Crystal record: VNiGe (P4/nmm)

VNiGe was built from TaNiGe (Pnma) by relaxing it anew from a structure of space group P4/nmm, then replacing Ta by V.

Method
r2SCAN: meta-GGA DFT (VASP), gave the structure
PBEsol: plane-wave DFT (GPAW), relaxed for itself
RPA@r2SCAN: random-phase approximation (VASP), at the r2SCAN geometry
MACE-MPA-0: machine-learned potential, relaxed for itself

Computing times, on virtual CPUs of a shared Intel Xeon server
Method | k-points | One run
r2SCAN (VASP) | 11×11×6 | not given
r2SCAN (GPAW) | 11×11×6 | 85 s on 8 CPUs
PBEsol (GPAW) | 11×11×6 | 2.8 min on 2 CPUs
MS-PBEl (VASP) | 11×11×6 | not given
RPA@r2SCAN (VASP) | n/a | not given
MACE-MPA-0 | n/a | under 1 s on 1 CPU
One run is the wall time to compute the 6-atom cell from scratch, at fixed geometry with those k-points, plus any analysis of its bands, orbitals and charges, which differs between methods. The RPA's time for a cell covers about twenty starts of its program, on the primitive cell and several k-meshes, which count as one run.

The properties listed below are for a state with no moment on Ni. The RPA's numerical error is about 5 meV per atom in a crystal with a clear gap and 15 in one without, or at times three times that, so it doesn't resolve smaller differences. Its formation energies count from magnetic elements whose own energies can be 0.1 to 0.2 eV per atom off. The density of states is a broadened average over interpolated bands, and can be 20% or more from the value at the Fermi level itself.

Structure
Tetragonal, P4/nmm (No. 129, origin choice 1), with a = 3.512 Å, c = 6.279 Å
Ni 2a (0, 0, 0)
Ge 2c (0, 1/2, 0.252)
V 2c (1/2, 0, 0.354)

Stability
At 0 K, MACE-MPA-0 finds no imaginary vibration in a supercell of 24 atoms.

Properties
Formation energy (eV/atom): r2SCAN gives −0.298, PBEsol gives −0.339, RPA@r2SCAN gives −0.309, MACE-MPA-0 gives −0.312
Volume per atom (Å³): r2SCAN gives 12.91, PBEsol gives 12.81, MACE-MPA-0 gives 12.89
Bulk modulus (GPa): MACE-MPA-0 gives 162
Density of states at E_F (states/eV per atom): r2SCAN gives 0.97, PBEsol gives 1.08

It has no band gap in r2SCAN, and the states at the Fermi level are mainly V d and Ni d.